Relaxed structures: GeBiSbTe4

In GeBiSbTe4, every Te atom was replaced by S or Se. Each began in the structure of GeBiSbTe4, and the atoms and the lattice relaxed within its symmetry.

GeBiSbTe4 (I-4m2), unstable to distortion according to a learned potential, relaxed in PBEsol (VASP):
{"group": "I-4m2", "cell": {"a": 6.077, "c": 12.043}, "sites": [["Bi", "2b", 0, 0, 0.5], ["Ge", "2a", 0, 0, 0], ["Sb", "2d", 0, 0.5, 0.75], ["Te", "4e", 0, 0, 0.242], ["Te", "4f", 0, 0.5, 0.0032]]}
